Relaxed structures: SiS

In SiS, a fraction x of the Si atoms was replaced by Ge. Every composition used one cell of 8 atoms with 4 of these sites, and the atoms and the lattice relaxed.

SiS (Imma), relaxed in HSE06+D3 (VASP):
{"group": "Imma", "cell": {"a": 3.298, "b": 3.932, "c": 14.98}, "sites": [["S", "4e", 0, 0.25, 0.1353], ["Si", "4e", 0, 0.25, 0.4561]]}

Si3GeS4 (C2), unstable to distortion according to a learned potential, relaxed in rev-vdW-DF2 (VASP):
{"group": "C2", "cell": {"a": 5.214, "b": 14.61, "c": 5.212, "beta": 99.92}, "sites": [["Ge", "2b", 0, 0.4162, 0.5], ["S", "2a", 0, 0.2342, 0], ["S", "2b", 0, 0.734, 0.5], ["S", "4c", 0.2444, 0.0177, 0.2441], ["Si", "2a", 0, 0.923, 0], ["Si", "4c", 0.2429, 0.8286, 0.7568]]}

Si3GeS4 (C2), unstable to distortion according to a learned potential, relaxed in r2SCAN+D3(BJ) (VASP):
{"group": "C2", "cell": {"a": 5.183, "b": 14.618, "c": 5.182, "beta": 99.91}, "sites": [["Ge", "2a", 0, 0.666, 0], ["S", "2a", 0, 0.9857, 0], ["S", "2b", 0, 0.4859, 0.5], ["S", "4c", 0.2448, 0.266, 0.7445], ["Si", "2b", 0, 0.1726, 0.5], ["Si", "4c", 0.2433, 0.0789, 0.2564]]}

SiGeS2 (C2), relaxed in HSE06+D3 (VASP):
{"group": "C2", "cell": {"a": 5.242, "b": 15.086, "c": 3.355, "beta": 129.77}, "sites": [["Ge", "2b", 0, 0.7925, 0.5], ["S", "2a", 0, 0.8888, 0], ["S", "2b", 0, 0.1145, 0.5], ["Si", "2a", 0, 0.2041, 0]]}

SiGeS2 (C2), relaxed in rev-vdW-DF2 (VASP):
{"group": "C2", "cell": {"a": 5.272, "b": 14.648, "c": 3.381, "beta": 129.88}, "sites": [["Ge", "2a", 0, 0.294, 0], ["S", "2a", 0, 0.6087, 0], ["S", "2b", 0, 0.3949, 0.5], ["Si", "2b", 0, 0.7024, 0.5]]}

SiGeS2 (C2), relaxed in r2SCAN+D3(BJ) (VASP):
{"group": "C2", "cell": {"a": 5.235, "b": 14.643, "c": 3.36, "beta": 129.91}, "sites": [["Ge", "2a", 0, 0.2937, 0], ["S", "2a", 0, 0.6104, 0], ["S", "2b", 0, 0.3932, 0.5], ["Si", "2b", 0, 0.7028, 0.5]]}

SiGe3S4 (C2), unstable to distortion according to a learned potential, relaxed in rev-vdW-DF2 (VASP):
{"group": "C2", "cell": {"a": 5.346, "b": 14.693, "c": 5.346, "beta": 100.53}, "sites": [["Ge", "2b", 0, 0.0822, 0.5], ["Ge", "4c", 0.2413, 0.6703, 0.7582], ["S", "2a", 0, 0.27, 0], ["S", "2b", 0, 0.7703, 0.5], ["S", "4c", 0.2446, 0.4816, 0.2438], ["Si", "2a", 0, 0.5737, 0]]}

SiGe3S4 (C2), unstable to distortion according to a learned potential, relaxed in r2SCAN+D3(BJ) (VASP):
{"group": "C2", "cell": {"a": 5.3, "b": 14.693, "c": 5.3, "beta": 100.42}, "sites": [["Ge", "2a", 0, 0.8324, 0], ["Ge", "4c", 0.242, 0.4198, 0.2577], ["S", "2a", 0, 0.5184, 0], ["S", "2b", 0, 0.0181, 0.5], ["S", "4c", 0.2447, 0.2335, 0.7443], ["Si", "2b", 0, 0.3244, 0.5]]}

GeS (Imma), relaxed in HSE06+D3 (VASP):
{"group": "Imma", "cell": {"a": 3.418, "b": 4.14, "c": 15.185}, "sites": [["Ge", "4e", 0, 0.25, 0.0449], ["S", "4e", 0, 0.25, 0.3607]]}

GeS (started in Imma), relaxed in rev-vdW-DF2 (VASP):
{"group": "C2/c", "cell": {"a": 5.424, "b": 14.716, "c": 3.448, "beta": 129.44}, "sites": [["Ge", "4e", 0, 0.2969, 0.25], ["S", "4e", 0, 0.3961, 0.75]]}
